Relaxed structures: CuTiGe

Films of CuTiGe with (11-20) faces were cut to different thicknesses. Each has the bulk's composition, and bare surfaces. Indices refer to the conventional cell of the ordered crystal (P63mc). The in-plane lattice was held at the bulk's, and all atoms relaxed.

CuTiGe (P63mc), relaxed in PBEsol:
{"group": "P6_3mc", "cell": {"a": 4.073, "c": 5.87}, "sites": [["Cu", "2b", "1/3", "2/3", 0.2142], ["Ge", "2b", "1/3", "2/3", 0.7657], ["Ti", "2a", 0, 0, 0.0003]]}

The (11-20) surface of CuTiGe (P63mc), 4.1 Å film, relaxed in r2SCAN:
12
Lattice="5.9353 0 0 0 7.0853 0 0 0 15.0364" pbc="T T F"
Cu 4.49 1.27 6.293
Ge 1.523 1.466 6.318
Ge 4.49 5.619 6.318
Cu 1.523 5.816 6.293
Ti 0.039 3.543 7.048
Ti 3.007 3.543 7.048
Ti 0.039 0 7.989
Ti 3.007 0 7.989
Ge 4.49 2.076 8.718
Cu 1.523 2.273 8.744
Cu 4.49 4.812 8.744
Ge 1.523 5.009 8.718

The (11-20) surface of CuTiGe (P63mc), 4.1 Å film, relaxed in PBEsol:
12
Lattice="5.8705 0 0 0 7.0543 0 0 0 15.0364" pbc="T T F"
Cu 4.442 1.263 6.312
Ge 1.506 1.434 6.321
Ge 4.441 5.62 6.321
Cu 1.506 5.792 6.312
Ti 0.038 3.527 7.013
Ti 2.974 3.527 7.013
Ti 0.038 0 8.023
Ti 2.974 0 8.023
Ge 4.441 2.093 8.716
Cu 1.506 2.265 8.724
Cu 4.442 4.79 8.724
Ge 1.506 4.961 8.716

The (11-20) surface of CuTiGe (P63mc), 6.1 Å film, relaxed in r2SCAN:
18
Lattice="5.9353 0 0 0 7.0853 0 0 0 17.0728" pbc="T T F"
Ge 1.38 1.338 6.324
Ge 4.347 5.747 6.324
Cu 4.736 1.069 6.434
Cu 1.768 6.016 6.434
Ti 5.886 3.524 6.692
Ti 2.919 3.561 6.692
Ti 0.022 0.059 8.536
Cu 1.657 2.272 8.536
Ge 4.345 2.322 8.536
Ge 1.377 4.763 8.536
Cu 4.624 4.813 8.536
Ti 2.989 7.027 8.536
Ti 5.886 3.524 10.381
Ti 2.919 3.561 10.381
Cu 4.736 1.069 10.639
Cu 1.768 6.016 10.639
Ge 1.38 1.338 10.749
Ge 4.347 5.747 10.749

The (11-20) surface of CuTiGe (P63mc), 6.1 Å film, relaxed in PBEsol:
18
Lattice="5.8705 0 0 0 7.0543 0 0 0 17.0728" pbc="T T F"
Ge 1.387 1.314 6.342
Ge 4.322 5.741 6.342
Cu 4.632 1.093 6.445
Cu 1.697 5.961 6.445
Ti 2.906 3.545 6.684
Ti 5.841 3.509 6.684
Ti 0.024 0.059 8.536
Cu 1.644 2.271 8.536
Ge 4.312 2.317 8.536
Ge 1.376 4.737 8.536
Cu 4.579 4.783 8.536
Ti 2.959 6.995 8.536
Ti 2.906 3.545 10.389
Ti 5.841 3.509 10.389
Cu 4.632 1.093 10.627
Cu 1.697 5.961 10.627
Ge 1.387 1.314 10.731
Ge 4.322 5.741 10.731

The (11-20) surface of CuTiGe (P63mc), 8.1 Å film, relaxed in r2SCAN:
24
Lattice="5.9353 0 0 0 7.0853 0 0 0 19.1092" pbc="T T F"
Cu 4.677 1.135 6.37
Ge 1.405 1.348 6.371
Ge 4.373 5.737 6.371
Cu 1.709 5.951 6.37
Ti 5.895 3.529 6.672
Ti 2.927 3.556 6.672
Ti 5.93 0.028 8.369
Ti 2.963 7.057 8.369
Ge 4.332 2.359 8.528
Ge 1.364 4.727 8.528
Cu 1.737 2.347 8.594
Cu 4.704 4.739 8.594
Cu 4.704 1.196 10.515
Cu 1.737 5.889 10.515
Ge 1.364 1.184 10.581
Ge 4.332 5.901 10.581
Ti 2.963 3.514 10.74
Ti 5.93 3.571 10.74
Ti 2.927 0.013 12.438
Ti 5.895 7.072 12.438
Ge 4.373 2.195 12.738
Cu 1.709 2.408 12.739
Cu 4.677 4.677 12.739
Ge 1.405 4.891 12.738

The (11-20) surface of CuTiGe (P63mc), 8.1 Å film, relaxed in PBEsol:
24
Lattice="5.8705 0 0 0 7.0543 0 0 0 19.1092" pbc="T T F"
Cu 4.59 1.142 6.395
Ge 1.406 1.329 6.379
Ge 4.341 5.725 6.379
Cu 1.655 5.913 6.395
Ti 2.912 3.542 6.676
Ti 5.847 3.513 6.676
Ti 0.003 0.027 8.389
Ti 2.939 7.028 8.389
Ge 4.301 2.348 8.537
Ge 1.366 4.706 8.537
Cu 1.695 2.336 8.586
Cu 4.631 4.718 8.586
Cu 4.631 1.191 10.523
Cu 1.695 5.863 10.523
Ge 1.366 1.179 10.572
Ge 4.301 5.875 10.572
Ti 2.939 3.501 10.72
Ti 0.003 3.554 10.72
Ti 2.912 0.014 12.433
Ti 5.847 7.04 12.433
Ge 4.341 2.198 12.73
Cu 1.655 2.385 12.714
Cu 4.59 4.669 12.714
Ge 1.406 4.856 12.73
